Crystal record: Sc3AsS2 (Immm)

The starting structure is a calculated one from the Alexandria database (agm005648346).

VASP relaxed the cell in r2SCAN, with PBE PAW potentials (S, Sc_sv, As), a 450 eV cutoff, Gaussian smearing of 0.1 eV. A copy was also relaxed with PBEsol (VASP) and the machine-learned potential PET-OMat-S.

Computing times, on virtual CPUs of a shared Intel Xeon server
Method | k-points | One run
r2SCAN (VASP) | 10×10×10 | not given
r2SCAN (GPAW) | 10×10×10 | 29 min on 8 CPUs
PBEsol (VASP) | 10×10×10 | not given
PET-OMat-S | n/a | under 1 s on 1 CPU
One run is the wall time to compute the 6-atom cell from scratch, at fixed geometry with those k-points, plus any analysis of its bands, orbitals and charges, which differs between methods.

The formation energy's elemental references include the S8 molecule. The density of states is a broadened average over interpolated bands, and can be 20% or more from the value at the Fermi level itself.

Property | r2SCAN | PBEsol | PET-OMat-S
Formation energy (eV/atom) | −1.965 | −1.814 | −1.716
Volume per atom (Å³) | 18.73 | 18.04 | 18.77
Bulk modulus (GPa) | n/a | n/a | 93
Density of states within 0.4 eV of E_F (states/eV per atom) | 0.45 | 0.44 | n/a

It has no band gap in r2SCAN, and the states at the Fermi level are mainly Sc d.

At 0 K, PET-OMat-S finds no imaginary vibration in a supercell of 48 atoms.

The crystal is orthorhombic (Immm). Its primitive cell in fractional coordinates:
a, b, c = 3.757, 5.317, 6.501 Å; α, β, γ = 114.14°, 106.8°, 90°
S 0.3335 0.8335 0.667
S 0.6665 0.1665 0.333
Sc 0 0 0
Sc 0.6684 0.6684 0.3368
Sc 0.3316 0.3316 0.6632
As 0 0.5 0